Relaxed structures: MgCuP

Biaxial strain was applied to MgCuP in the (100) plane. Positive strain is tensile. Indices refer to the conventional cell of the ordered crystal (Pnma). The atoms and the rest of the lattice relaxed, so that the only stress is the imposed one.

MgCuP (Pnma), relaxed in PBEsol (VASP):
{"group": "Pnma", "cell": {"a": 6.46, "b": 3.814, "c": 7.044}, "sites": [["Cu", "4c", 0.1276, 0.25, 0.9389], ["Mg", "4c", 0.029, 0.25, 0.3204], ["P", "4c", 0.2441, 0.75, 0.122]]}

MgCuP (Pnma), -1% biaxial strain in the (100) plane, relaxed in PBEsol (VASP):
{"group": "Pnma", "cell": {"a": 6.5, "b": 3.776, "c": 6.974}, "sites": [["Cu", "4c", 0.1278, 0.25, 0.9386], ["Mg", "4c", 0.0288, 0.25, 0.32], ["P", "4c", 0.2441, 0.75, 0.1213]]}

MgCuP (Pnma), +1% biaxial strain in the (100) plane, relaxed in PBEsol (VASP):
{"group": "Pnma", "cell": {"a": 6.423, "b": 3.853, "c": 7.115}, "sites": [["Cu", "4c", 0.1272, 0.25, 0.9392], ["Mg", "4c", 0.0293, 0.25, 0.3209], ["P", "4c", 0.2442, 0.75, 0.1227]]}

MgCuP (Pnma), +2% biaxial strain in the (100) plane, relaxed in PBEsol (VASP):
{"group": "Pnma", "cell": {"a": 6.39, "b": 3.891, "c": 7.185}, "sites": [["Cu", "4c", 0.1263, 0.25, 0.9392], ["Mg", "4c", 0.0298, 0.25, 0.3214], ["P", "4c", 0.2445, 0.75, 0.1232]]}

MgCuP (Pnma), +2% biaxial strain in the (100) plane, other dimensions held, relaxed in PBEsol (VASP):
{"group": "Pnma", "cell": {"a": 6.46, "b": 3.891, "c": 7.185}, "sites": [["Cu", "4c", 0.1254, 0.25, 0.9387], ["Mg", "4c", 0.03, 0.25, 0.321], ["P", "4c", 0.2443, 0.75, 0.1226]]}
